Trigonal Ga7P2Bi4Sb from first principles

This crystal was derived from Ga7P2As4Sb (R3m; itself made from GaAs by substitution) by replacing As by Bi.

How was it computed?
We optimised the atoms and lattice with plane-wave r2SCAN in our DFT code, keeping the symmetry. For comparison we relaxed it with PBEsol (our DFT code) and the machine-learned potential PET-OMAD-S.

Computing times, on virtual CPUs of a shared AMD EPYC server
Method | k-points | One run
r2SCAN (our DFT code) | 8×8×8 | 3.4 min on 2 CPUs
r2SCAN (VASP) | 8×8×8 | not given
PBEsol (our DFT code) | 8×8×8 | 2 min on 2 CPUs
HLE17 (VASP) | 8×8×8 | not given
r2SCAN+SOC (our DFT code) | 8×8×8 | 3.2 min on 8 CPUs
HISS (our DFT code) | 5×5×5 | 59 s on 12 CPUs
HSE06 (our DFT code) | 8×8×8 | 2.3 min on 16 CPUs
PET-OMAD-S | n/a | under 1 s on 1 CPU
One run is the wall time to compute the 14-atom cell from scratch, at fixed geometry with those k-points, plus any analysis of its bands, orbitals and charges, which differs between methods.

The formation energy's elemental references include orthorhombic P. The density of states is a broadened average over interpolated bands, and can be 20% or more from the value at the Fermi level itself.

What does the calculation predict?
Formation energy (eV/atom): r2SCAN gives −0.096, PBEsol gives −0.011, PET-OMAD-S gives −0.016
Volume per atom (Å³): r2SCAN gives 28.00, PBEsol gives 27.74, PET-OMAD-S gives 27.59
Bulk modulus (GPa): PET-OMAD-S gives 48
Density of states within 0.4 eV of E_F (states/eV per atom): r2SCAN gives 0.08, PBEsol gives 0.12

It has no band gap in r2SCAN.

What is known of its stability?
At 0 K, PET-OMAD-S finds no imaginary vibration in a supercell of 56 atoms.

Where are the atoms?
The crystal is trigonal (R3m). Its primitive cell in extended XYZ format, in Å:
14
Lattice="2.1452 3.7156 0 -2.1452 3.7156 0 0 -2.477 24.5934" pbc="T T T"
P 0 2.477 4.13
P 0 4.954 1.099
Ga 0 0 0.463
Ga 0 0 21.308
Ga 0 2.477 17.754
Ga 0 4.954 13.995
Ga 0 0 10.237
Ga 0 2.477 6.486
Ga 0 4.954 3.473
Bi 0 4.954 22.31
Bi 0 2.477 15.011
Bi 0 4.954 11.265
Bi 0 0 7.52
Sb 0 0 18.656